Relaxed structures: CuInGeS4

Biaxial strain was applied to CuInGeS4 in the (100) plane. Positive strain is tensile. The atoms and the rest of the lattice relaxed, so that the only stress is the imposed one.

CuInGeS4 (I-4), +1% biaxial strain in the (100) plane, relaxed in r2SCAN:
{"group": "C2", "cell": {"a": 7.878, "b": 10.191, "c": 5.516, "beta": 134.38}, "sites": [["Cu", "2a", 0, 0.0016, 0], ["Ge", "2b", 0, 0.75, 0.5], ["In", "2a", 0, 0.4981, 0], ["S", "4c", 0.2245, 0.8665, 0.4682], ["S", "4c", 0.2469, 0.1337, 0.0202]]}

CuInGeS4 (I-4), +1% biaxial strain in the (100) plane, relaxed in PBEsol:
{"group": "C2", "cell": {"a": 7.776, "b": 10.152, "c": 5.446, "beta": 134.38}, "sites": [["Cu", "2a", 0, 0.0015, 0], ["Ge", "2b", 0, 0.7499, 0.5], ["In", "2a", 0, 0.4982, 0], ["S", "4c", 0.228, 0.8653, 0.4641], ["S", "4c", 0.2394, 0.1349, 0.0092]]}

CuInGeS4 (I-4), +2% biaxial strain in the (100) plane, relaxed in r2SCAN:
{"group": "C2", "cell": {"a": 7.874, "b": 10.292, "c": 5.458, "beta": 133.77}, "sites": [["Cu", "2a", 0, 0.0031, 0], ["Ge", "2b", 0, 0.7499, 0.5], ["In", "2a", 0, 0.4963, 0], ["S", "4c", 0.2229, 0.8671, 0.4659], ["S", "4c", 0.2492, 0.1332, 0.0223]]}

CuInGeS4 (I-4), +2% biaxial strain in the (100) plane, relaxed in PBEsol:
{"group": "C2", "cell": {"a": 7.772, "b": 10.253, "c": 5.39, "beta": 133.77}, "sites": [["Cu", "2a", 0, 0.0029, 0], ["Ge", "2b", 0, 0.7499, 0.5], ["In", "2a", 0, 0.4964, 0], ["S", "4c", 0.226, 0.8661, 0.4614], ["S", "4c", 0.2419, 0.1343, 0.0115]]}

CuInGeS4 (I-4), +3% biaxial strain in the (100) plane, relaxed in r2SCAN:
{"group": "C2", "cell": {"a": 7.87, "b": 10.393, "c": 5.399, "beta": 133.15}, "sites": [["Cu", "2a", 0, 0.0045, 0], ["Ge", "2b", 0, 0.7499, 0.5], ["In", "2a", 0, 0.4946, 0], ["S", "4c", 0.2212, 0.8677, 0.4636], ["S", "4c", 0.2484, 0.6327, 0.9756]]}

CuInGeS4 (I-4), +3% biaxial strain in the (100) plane, relaxed in PBEsol:
{"group": "C2", "cell": {"a": 7.768, "b": 10.353, "c": 5.332, "beta": 133.15}, "sites": [["Cu", "2a", 0, 0.0044, 0], ["Ge", "2b", 0, 0.7498, 0.5], ["In", "2a", 0, 0.4947, 0], ["S", "4c", 0.2241, 0.8669, 0.4588], ["S", "4c", 0.2443, 0.1337, 0.0138]]}

CuInGeS4 (I-4), +3% biaxial strain in the (100) plane, other dimensions held, relaxed in r2SCAN:
{"group": "C2", "cell": {"a": 8.003, "b": 10.393, "c": 5.575, "beta": 134.15}, "sites": [["Cu", "2a", 0, 0.9978, 0], ["Ge", "2b", 0, 0.25, 0.5], ["In", "2a", 0, 0.5025, 0], ["S", "4c", 0.2192, 0.131, 0.9696], ["S", "4c", 0.2462, 0.3689, 0.5242]]}

CuInGeS4 (I-4), +3% biaxial strain in the (100) plane, other dimensions held, relaxed in PBEsol:
{"group": "C2", "cell": {"a": 7.899, "b": 10.353, "c": 5.502, "beta": 134.15}, "sites": [["Cu", "2a", 0, 0.9978, 0], ["Ge", "2b", 0, 0.25, 0.5], ["In", "2a", 0, 0.5025, 0], ["S", "4c", 0.2218, 0.1317, 0.9797], ["S", "4c", 0.2465, 0.8681, 0.4714]]}
